Relaxed structures: Zr3Cd

The outermost plane of Cd on both faces of a (111) film of Zr3Cd was replaced by Mg, Al or Tl. The film has 12 atoms in its cell. They relaxed, at the in-plane lattice that an earlier step gave it.

A (111) film of Zr3Cd, about 8 Å thick, relaxed in PBEsol (GPAW):
12
Lattice="6.2 0 0 -3.1 5.3694 0 0 0 18.0643" pbc="T T F"
Cd 3.1 1.79 6.471
Zr 0 1.826 6.566
Zr -1.518 4.456 6.566
Zr 1.518 4.456 6.566
Zr 1.55 0.895 9.032
Zr 4.65 0.895 9.032
Cd 0 3.58 9.032
Zr 3.1 3.58 9.032
Zr -1.518 2.703 11.498
Zr 1.518 2.703 11.498
Zr 0 5.333 11.498
Cd 0 0 11.594

A (111) film of Zr3Cd, about 8 Å thick, with Mg for the outermost Cd, relaxed in PBEsol (GPAW):
12
Lattice="6.2 0 0 -3.1 5.3694 0 0 0 18.1228" pbc="T T F"
Mg 3.1 1.79 6.387
Zr 0 1.826 6.621
Zr -1.518 4.456 6.621
Zr 1.518 4.456 6.621
Zr 1.55 0.895 9.061
Zr 4.65 0.895 9.061
Cd 0 3.58 9.061
Zr 3.1 3.58 9.061
Zr -1.518 2.703 11.502
Zr 1.518 2.703 11.502
Zr 0 5.333 11.502
Mg 0 0 11.736

A (111) film of Zr3Cd, about 8 Å thick, with Al for the outermost Cd, relaxed in PBEsol (GPAW):
12
Lattice="6.2 0 0 -3.1 5.3694 0 0 0 18.1228" pbc="T T F"
Zr 0 1.812 6.6
Al 3.1 1.79 6.626
Zr -1.531 4.463 6.6
Zr 1.531 4.463 6.6
Zr 1.55 0.895 9.061
Zr 4.65 0.895 9.061
Cd 0 3.58 9.061
Zr 3.1 3.58 9.061
Al 0 0 11.497
Zr -1.531 2.696 11.523
Zr 1.531 2.696 11.523
Zr 0 5.347 11.523

A (111) film of Zr3Cd, about 8 Å thick, with Tl for the outermost Cd, relaxed in PBEsol (GPAW):
12
Lattice="6.2 0 0 -3.1 5.3694 0 0 0 18.1228" pbc="T T F"
Tl 3.1 1.79 6.36
Zr 0 1.819 6.612
Zr -1.525 4.46 6.612
Zr 1.525 4.46 6.612
Zr 1.55 0.895 9.061
Zr 4.65 0.895 9.061
Cd 0 3.58 9.061
Zr 3.1 3.58 9.061
Zr -1.525 2.699 11.511
Zr 1.525 2.699 11.511
Zr 0 5.34 11.511
Tl 0 0 11.763
